Monoclinic Zn4SeTe3 from first principles

The starting structure is that of ZnTe (P6_3mc), with 1/4 of the Te replaced by Se in one ordered arrangement.

Our DFT code relaxed the cell in PBEsol, with our DFT code's soft PAW datasets, plane waves to 420 eV, Gaussian smearing of 0.02 eV. That geometry also served for the hybrid HSE06@PBE (GPAW). A copy was also relaxed with the machine-learned potential MACE-MPA-0+D3(BJ) and r2SCAN (our DFT code).

Computing times, on virtual CPUs of a shared Intel Xeon (Granite Rapids) server
Method | k-points | One run
PBEsol (our DFT code) | 4×7×4 | 3.7 min on 1 CPU
r2SCAN (our DFT code) | 4×7×4 | 2.2 min on 2 CPUs
HSE06@PBE (GPAW) | 2×4×2 | not given
MACE-MPA-0+D3(BJ) | n/a | under 1 s on 1 CPU
One run is the wall time to compute the 8-atom cell from scratch, at fixed geometry with those k-points, plus any analysis of its bands, orbitals and charges, which differs between methods.

Spin-orbit coupling is left out of the properties listed below, though the crystal holds Te.

Band gap (eV): PBEsol gives 0.81, HSE06@PBE gives 1.72, r2SCAN gives 1.33
Formation energy (eV/atom): PBEsol gives −0.448, MACE-MPA-0+D3(BJ) gives −0.445
Volume per atom (Å³): PBEsol gives 26.47, MACE-MPA-0+D3(BJ) gives 27.05, r2SCAN gives 27.07
Mean static permittivity: r2SCAN gives 10.1
Bulk modulus (GPa): MACE-MPA-0+D3(BJ) gives 53
Long-wavelength refractive index: r2SCAN gives 2.72
Shear modulus (GPa): MACE-MPA-0+D3(BJ) gives 20
Debye temperature from elasticity (K): MACE-MPA-0+D3(BJ) gives 213

In PBEsol the gap is direct; the valence edge is mainly Te p.

At 0 K, PBEsol finds no imaginary vibration at the zone centre.

Monoclinic, Pm (No. 6), with a = 6.913 Å, b = 4.207 Å, c = 7.279 Å, β = 90.0°
Zn 1a (0.022, 0, 0.167), 1b (0.494, 1/2, 0.320), 1b (0.995, 1/2, 0.666), 1a (0.492, 0, 0.848)
Se 1a (0.378, 0, 0.169)
Te 1b (0.875, 1/2, 0.327), 1b (0.373, 1/2, 0.665), 1a (0.872, 0, 0.838)